Crystal record: Hf4Ta3WSi4 (I-42m)

This crystal was derived from HfTaSi (P4/nmm) by replacing 25% of the Ta by W in an ordered pattern.

The geometry is from r2SCAN (500 eV cutoff) under symmetry constraints. Values from the machine-learned potential PET-OMat-S follow a separate relaxation.

Computing times, on virtual CPUs of a shared AMD EPYC server
Method | k-points | One run
r2SCAN | 6×6×6 | 98 s on 1 CPU
PET-OMat-S | n/a | under 1 s on 1 CPU
One run is the wall time to compute the 12-atom cell from scratch, at fixed geometry with those k-points, plus any analysis of its bands, orbitals and charges, which differs between methods.

The density of states is a broadened average over interpolated bands, and can be 20% or more from the value at the Fermi level itself.

data_Hf4Ta3WSi4
_symmetry_space_group_name_H-M 'I-42m'
_symmetry_Int_Tables_number 121
_cell_length_a 5.35
_cell_length_b 5.35
_cell_length_c 14.616
_cell_angle_alpha 90
_cell_angle_beta 90
_cell_angle_gamma 90
loop_
_atom_site_label
_atom_site_fract_x
_atom_site_fract_y
_atom_site_fract_z
Si1 0.2476 0.2476 0.131
Hf1 0.2491 0.2491 0.3187
W1 0 0 0
Ta1 0 0 0.5
Ta2 0 0.5 0

Property | Method and value
Formation energy (eV/atom) | r2SCAN gives −0.678, PET-OMat-S gives −0.615
Volume per atom (Å³) | r2SCAN gives 17.43, PET-OMat-S gives 17.68
Bulk modulus (GPa) | PET-OMat-S gives 167
Density of states within 0.4 eV of E_F (states/eV per atom) | r2SCAN gives 0.32

It has no band gap in r2SCAN, and the states at the Fermi level are mainly Hf d and Ta d.

At 0 K, r2SCAN finds no imaginary vibration at the zone centre, though PBEsol in a DFT program finds almost no stiffness against one strain.